Relaxed structures: CsRbAg2HfSe4

One point defect at a time was put into CsRbAg2HfSe4: Ag vacancy (site 2 of 2); Hf-on-Ag antisite (site 2 of 2); Hf vacancy. The perfect cell has 36 atoms. Its lattice was held, and the atoms relaxed.

A neutral Ag vacancy (site 2 of 2) in CsRbAg2HfSe4 (P2), 36-atom cell, relaxed in r2SCAN:
35
Lattice="-3.3204 6.2825 -7.1311 3.3204 6.2825 7.1311 9.2976 0 -7.1047" pbc="T T T"
Se 6.191 6.002 -9.153
Se -0.091 6.063 -9.209
Rb 6.115 9.203 -7.213
Cs 9.309 0.054 -7.064
Rb 6.243 3.013 -7.067
Cs 2.989 6.277 -7.118
Se 3.261 3.149 -5.065
Se -0.214 6.002 -5.083
Se 3.183 9.455 -5.059
Se 6.113 12.274 -5.062
Se 9.511 3.205 -5.048
Se 6.068 6.063 -5.026
Se 9.5 9.447 -5.015
Ag 4.719 1.457 -3.57
Hf -1.66 4.631 -3.566
Ag 1.494 4.598 -3.637
Ag 7.816 4.619 -3.585
Hf 4.641 10.876 -3.566
Hf 4.656 4.594 -3.539
Ag 4.578 7.739 -3.535
Ag 1.482 10.902 -3.52
Ag 7.803 10.881 -3.467
Se -0.202 3.164 -2.09
Se -0.213 9.487 -2.057
Se 6.114 3.173 -2.046
Se 3.184 5.992 -2.043
Se 9.515 6.047 -2.047
Se 6.037 9.432 -2.04
Cs -0.012 6.337 -0.04
Cs 6.309 6.333 0.013
Rb 3.055 9.295 -0.037
Rb 3.182 2.921 0.109
Se 3.102 6.047 2.073
Hf 1.66 4.585 3.566
Ag 1.66 7.752 3.566

A neutral Ag vacancy (site 2 of 2) in CsRbAg2HfSe4 (P2), 36-atom cell, relaxed in PBEsol:
35
Lattice="-3.2495 6.1749 -6.9909 3.2495 6.1749 6.9909 9.1379 0 -6.9832" pbc="T T T"
Se 6.078 5.919 -8.969
Se -0.096 5.982 -9.01
Rb 6.028 9.057 -7.063
Cs 2.944 6.162 -6.987
Cs 9.148 0.036 -6.947
Rb 6.132 2.965 -6.946
Se 3.175 3.076 -4.996
Se 9.317 3.129 -4.986
Se -0.189 5.919 -5.005
Se 5.985 5.982 -4.964
Se 3.106 9.271 -4.984
Se 9.3 9.259 -4.953
Se 6.028 12.094 -4.991
Ag 1.472 4.522 -3.563
Ag 4.625 1.435 -3.508
Hf -1.625 4.542 -3.495
Hf 4.575 4.518 -3.481
Ag 7.675 4.541 -3.522
Ag 4.513 7.61 -3.475
Ag 1.462 10.716 -3.461
Hf 4.563 10.693 -3.502
Ag 7.666 10.696 -3.42
Se -0.163 3.084 -2.03
Se 6.032 3.096 -1.999
Se 3.11 5.919 -1.992
Se 9.324 5.967 -2.002
Se -0.179 9.304 -1.997
Se 5.963 9.251 -1.987
Cs -0.01 6.211 -0.037
Cs 6.194 6.205 0.004
Rb 3.006 9.14 -0.037
Rb 3.11 2.883 0.08
Se 3.064 5.967 2.009
Hf 1.625 4.51 3.495
Ag 1.625 7.619 3.495

A neutral Hf-on-Ag antisite (site 2 of 2) in CsRbAg2HfSe4 (P2), 36-atom cell, spin-polarized, relaxed in r2SCAN:
36
Lattice="-3.3204 6.2825 -7.1311 3.3204 6.2825 7.1311 9.2976 0 -7.1047" pbc="T T T"
Se 6.19 6.205 -9.178
Rb 6.069 2.974 -7.194
Cs 2.989 6.348 -7.118
Cs 9.306 6.259 -7.011
Rb 6.195 9.278 -6.997
Se 3.173 3.169 -5.063
Se 6.106 6.006 -5.071
Se -0.213 6.205 -5.058
Se 9.54 9.47 -5.074
Se 9.513 3.036 -5.037
Se 3.22 9.438 -5.036
Ag 4.606 1.456 -3.551
Hf -1.66 4.618 -3.566
Ag 1.466 4.599 -3.551
Hf 4.642 4.592 -3.572
Ag 4.691 7.738 -3.553
Hf -1.66 7.761 -3.566
Ag 1.482 10.895 -3.58
Ag 7.832 10.882 -3.553
Ag 7.815 4.613 -3.524
Hf 4.655 10.875 -3.532
Se 6.078 3.156 -2.068
Se 3.21 6.039 -2.077
Se -0.215 9.318 -2.067
Se -0.243 3.187 -2.031
Se 9.517 6.029 -2.016
Se 6.124 9.452 -2.042
Se 3.192 12.289 -2.033
Rb 3.103 2.996 -0.108
Cs 6.309 6.275 0.013
Rb 3.228 9.256 0.089
Se 3.101 6.029 2.043
Se 9.408 6.039 2.104
Hf 1.66 4.607 3.566
Ag 1.66 7.752 3.566
Cs 3.312 6.259 7.038

A neutral Hf-on-Ag antisite (site 2 of 2) in CsRbAg2HfSe4 (P2), 36-atom cell, spin-polarized, relaxed in PBEsol:
36
Lattice="-3.2495 6.1749 -6.9909 3.2495 6.1749 6.9909 9.1379 0 -6.9832" pbc="T T T"
Se -0.13 5.934 -8.971
Se 6.078 6.079 -8.996
Rb 5.974 2.929 -7.047
Cs 2.944 6.213 -6.987
Cs 9.15 6.136 -6.908
Rb 6.062 9.127 -6.889
Se 9.326 2.995 -4.977
Se 3.096 3.091 -4.985
Se 6.019 5.934 -5.003
Se -0.19 6.079 -4.978
Se 3.13 9.262 -4.968
Se 9.34 9.263 -5.014
Ag 4.538 1.435 -3.486
Hf -1.625 4.498 -3.495
Ag 1.449 4.518 -3.476
Hf 4.564 4.517 -3.509
Ag 7.678 4.541 -3.474
Hf -1.625 7.629 -3.495
Ag 4.6 7.61 -3.497
Ag 1.46 10.715 -3.509
Hf 4.574 10.692 -3.474
Ag 7.689 10.693 -3.507
Se -0.202 3.089 -1.969
Se 6.008 3.087 -2.015
Se 3.132 5.962 -2.02
Se 9.322 5.968 -1.972
Se -0.188 9.169 -2.006
Se 6.042 9.266 -1.999
Rb 3.076 2.952 -0.094
Cs 6.194 6.167 0.004
Rb 3.164 9.103 0.064
Se 3.065 5.968 1.98
Se 9.256 5.962 2.027
Hf 1.625 4.561 3.495
Ag 1.625 7.617 3.495
Cs 3.237 6.136 6.915

A neutral Hf vacancy in CsRbAg2HfSe4 (P2), 36-atom cell, spin-polarized, relaxed in r2SCAN:
35
Lattice="-3.3204 6.2825 -7.1311 3.3204 6.2825 7.1311 9.2976 0 -7.1047" pbc="T T T"
Se 6.222 6.109 -9.295
Rb 6.124 9.385 -7.53
Rb 5.949 3.061 -7.303
Cs 2.997 6.313 -7.211
Cs 9.249 6.28 -7.076
Se 3.188 9.432 -5.174
Se 3.199 3.184 -5.078
Se -0.186 6.016 -5.127
Se 6.085 6.049 -5.111
Se 9.529 9.404 -5.025
Se 10.115 3.704 -4.678
Ag 4.67 1.465 -3.609
Hf -1.641 4.603 -3.61
Hf 4.681 4.597 -3.593
Ag 4.609 7.736 -3.61
Hf 4.608 10.877 -3.642
Ag 7.798 10.883 -3.567
Ag 1.501 4.619 -3.547
Ag 10.725 7.628 -3.456
Ag 1.407 10.509 -3.526
Ag 7.854 5.018 -3.384
Ag -1.27 7.815 -3.448
Se 6.176 3.168 -2.159
Se 3.099 12.312 -2.22
Se -0.238 3.124 -2.108
Se 6.029 9.464 -2.102
Se 3.246 6.001 -2.036
Se 9.396 6.274 -1.734
Se 0.027 9.322 -1.743
Rb 3.179 2.859 -0.085
Cs 12.55 6.23 -0.083
Rb 3.101 9.341 -0.106
Cs 6.277 6.347 0.014
Se 9.414 6.021 2.046
Se 2.47 5.352 2.66

A neutral Hf vacancy in CsRbAg2HfSe4 (P2), 36-atom cell, spin-polarized, relaxed in PBEsol:
35
Lattice="-3.2495 6.1749 -6.9909 3.2495 6.1749 6.9909 9.1379 0 -6.9832" pbc="T T T"
Se 6.095 6.031 -9.131
Rb 6.006 9.256 -7.329
Rb 5.859 3.009 -7.174
Cs 2.963 6.19 -7.069
Cs 9.106 6.138 -6.955
Se -0.164 5.949 -5.055
Se 3.131 3.107 -5.009
Se 6.029 5.958 -5.04
Se 3.096 9.225 -5.041
Se 9.325 9.215 -4.988
Se 9.981 3.666 -4.516
Hf -1.612 4.524 -3.561
Hf 4.529 10.685 -3.557
Ag 4.592 1.435 -3.546
Ag 1.485 4.543 -3.503
Hf 4.617 4.514 -3.535
Ag 4.567 7.598 -3.544
Ag 7.659 10.693 -3.545
Ag 7.754 4.824 -3.388
Ag 10.541 7.531 -3.382
Ag -1.301 7.683 -3.4
Ag 1.403 10.398 -3.381
Se -0.197 3.06 -2.073
Se 6.109 3.081 -2.114
Se 3.056 12.134 -2.123
Se 3.178 5.918 -2.004
Se 5.973 9.277 -2.047
Se 9.092 6.231 -1.73
Se -0.034 9.124 -1.685
Cs 12.281 6.107 -0.177
Rb 3.031 9.134 -0.124
Rb 3.151 2.843 -0.047
Cs 6.118 6.2 0.051
Se 9.244 5.929 1.963
Se 2.5 5.343 2.48
